Relaxed structures: TaMo

In TaMo, every Mo atom was replaced by Nb, W or Re. Each began in the structure of TaMo, and the atoms and the lattice relaxed within its symmetry.

TaNb (P4/nmm), relaxed in PBEsol:
{"group": "P4/nmm", "origin": 2, "cell": {"a": 3.273, "c": 6.563}, "sites": [["Nb", "2c", 0.25, 0.25, 0.1237], ["Ta", "2c", 0.25, 0.25, 0.6261]]}

TaW (P4/nmm), relaxed in PBEsol:
{"group": "P4/nmm", "origin": 2, "cell": {"a": 3.192, "c": 6.499}, "sites": [["Ta", "2c", 0.25, 0.25, 0.6309], ["W", "2c", 0.25, 0.25, 0.1185]]}

TaRe (P4/nmm), relaxed in PBEsol:
{"group": "P4/nmm", "origin": 2, "cell": {"a": 3.161, "c": 6.397}, "sites": [["Re", "2c", 0.25, 0.25, 0.1238], ["Ta", "2c", 0.25, 0.25, 0.6327]]}

TaNb (P4/nmm), held on the lattice of TaMo, relaxed in PBEsol:
{"group": "P4/nmm", "origin": 2, "cell": {"a": 3.183, "c": 6.458}, "sites": [["Nb", "2c", 0.25, 0.25, 0.1232], ["Ta", "2c", 0.25, 0.25, 0.6266]]}
